Relaxed structures: SnGe3Si6

In SnGe3Si6, every Si atom was replaced by C or Pb. Each began in the structure of SnGe3Si6, and the atoms and the lattice relaxed within its symmetry.

SnGe3C6 (Imm2), unstable to distortion according to a learned potential, relaxed in PBEsol (VASP):
{"group": "Imm2", "cell": {"a": 2.778, "b": 2.809, "c": 28.928}, "sites": [["C", "2a", 0, 0, 0.1627], ["C", "2a", 0, 0, 0.5715], ["C", "2a", 0, 0, 0.7227], ["C", "2b", 0, 0.5, 0.2505], ["C", "2b", 0, 0.5, 0.5463], ["C", "2b", 0, 0.5, 0.6913], ["Ge", "2a", 0, 0, 0.2995], ["Ge", "2a", 0, 0, 0.9932], ["Ge", "2b", 0, 0.5, 0.1182], ["Sn", "2b", 0, 0.5, 0.8941]]}

SnGe3Pb6 (Imm2), relaxed in PBEsol (VASP):
{"group": "Imm2", "cell": {"a": 4.523, "b": 4.554, "c": 33.63}, "sites": [["Ge", "2a", 0, 0, 0.3582], ["Ge", "2a", 0, 0, 0.9457], ["Ge", "2b", 0, 0.5, 0.0953], ["Pb", "2a", 0, 0, 0.142], ["Pb", "2a", 0, 0, 0.5489], ["Pb", "2a", 0, 0, 0.7545], ["Pb", "2b", 0, 0.5, 0.312], ["Pb", "2b", 0, 0.5, 0.4919], ["Pb", "2b", 0, 0.5, 0.6995], ["Sn", "2b", 0, 0.5, 0.902]]}
